Relaxed structures: PbSnSe2Te

One point defect at a time was put into a sheet of PbSnSe2Te: Se vacancy (next to 3 Sn); Se-on-Te antisite. The perfect cell has 35 atoms. Its lattice was held, and the atoms relaxed.

A sheet of PbSnSe2Te, relaxed in PBE (VASP):
35
Lattice="10.2794 -3.5609 0 -2.0559 10.6827 0 0 0 20.481" pbc="T T F"
Se 6.168 -1.187 6.365
Se 0 2.374 6.365
Se 4.112 2.374 6.365
Se 8.224 2.374 6.365
Se 2.056 5.935 6.365
Se 6.168 5.935 6.365
Se 0 9.496 6.365
Pb 8.224 -2.374 7.901
Pb 2.056 1.187 7.901
Pb 6.168 1.187 7.901
Pb 0 4.748 7.901
Pb 4.112 4.748 7.901
Pb 8.224 4.748 7.901
Pb 2.056 8.309 7.901
Te 0 0 10.755
Te 4.112 0 10.755
Te 8.224 0 10.755
Te 2.056 3.561 10.755
Te 6.168 3.561 10.755
Te 0 7.122 10.755
Te 4.112 7.122 10.755
Sn 6.168 -1.187 12.564
Sn 0 2.374 12.564
Sn 4.112 2.374 12.564
Sn 8.224 2.374 12.564
Sn 2.056 5.935 12.564
Sn 6.168 5.935 12.564
Sn 0 9.496 12.564
Se 8.224 -2.374 14.079
Se 2.056 1.187 14.079
Se 6.168 1.187 14.079
Se 0 4.748 14.079
Se 4.112 4.748 14.079
Se 8.224 4.748 14.079
Se 2.056 8.309 14.079

A neutral Se vacancy (next to 3 Sn) in a sheet of PbSnSe2Te, 35-atom cell, relaxed in PBE (VASP):
34
Lattice="10.2794 -3.5609 0 -2.0559 10.6827 0 0 0 20.481" pbc="T T F"
Se -0.114 2.297 6.231
Se 4.021 2.385 6.236
Se 6.073 -1.231 6.324
Se 1.977 5.924 6.308
Se 6.05 5.879 6.332
Se -0.125 9.44 6.317
Se 8.131 2.342 6.356
Pb 8.145 -2.42 7.839
Pb 1.968 1.172 7.78
Pb 6.022 1.159 7.807
Pb -0.071 4.655 7.794
Pb 3.987 4.708 7.851
Pb 8.118 4.724 7.895
Pb 1.941 8.286 7.868
Te 8.057 0.108 10.605
Te 0.037 6.918 10.626
Te 0.079 0.02 10.714
Te 4.126 7.161 10.766
Te 4.105 0.18 10.945
Te 2.239 3.437 10.922
Te 6.012 3.488 11.019
Sn -0.194 2.597 12.239
Sn 0.093 9.194 12.279
Sn 6.15 -1.152 12.61
Sn 8.269 2.409 12.609
Sn 2.244 5.87 12.643
Sn 6.251 6.022 12.558
Sn 4.286 2.447 13.179
Se 8.426 -2.278 13.981
Se 0.089 4.768 14.025
Se 8.403 4.833 14.029
Se 2.004 8.269 14.067
Se 6.626 1.048 14.288
Se 4.326 5.189 14.308

A neutral Se-on-Te antisite in a sheet of PbSnSe2Te, 35-atom cell, relaxed in PBE (VASP):
35
Lattice="10.2794 -3.5609 0 -2.0559 10.6827 0 0 0 20.481" pbc="T T F"
Se 6.195 -1.193 6.411
Se -0.002 2.381 6.367
Se 4.093 2.353 6.411
Se 8.215 2.401 6.411
Se 2.056 5.935 6.397
Se 6.163 5.929 6.367
Se 0.007 9.494 6.367
Pb 8.247 -2.39 7.933
Pb 2.031 1.175 7.933
Pb 6.168 1.187 7.937
Pb -0.007 4.741 7.915
Pb 4.121 4.745 7.915
Pb 8.226 4.776 7.933
Pb 2.054 8.318 7.915
Te 4.082 0.018 10.734
Te 8.223 -0.035 10.734
Te 2.038 3.541 10.727
Te 6.198 3.578 10.734
Te -0.008 7.147 10.727
Te 4.138 7.116 10.727
Se 0 0 10.954
Sn -0.001 2.31 12.521
Sn 2.056 5.935 12.538
Sn 6.224 5.966 12.521
Sn -0.055 9.529 12.521
Sn 6.14 -1.192 12.55
Sn 4.122 2.4 12.55
Sn 8.241 2.352 12.55
Se 0.017 4.726 14.04
Se 4.122 4.774 14.04
Se 2.028 8.305 14.04
Se 8.239 -2.385 14.055
Se 2.039 1.179 14.055
Se 6.168 1.187 14.063
Se 8.225 4.766 14.055
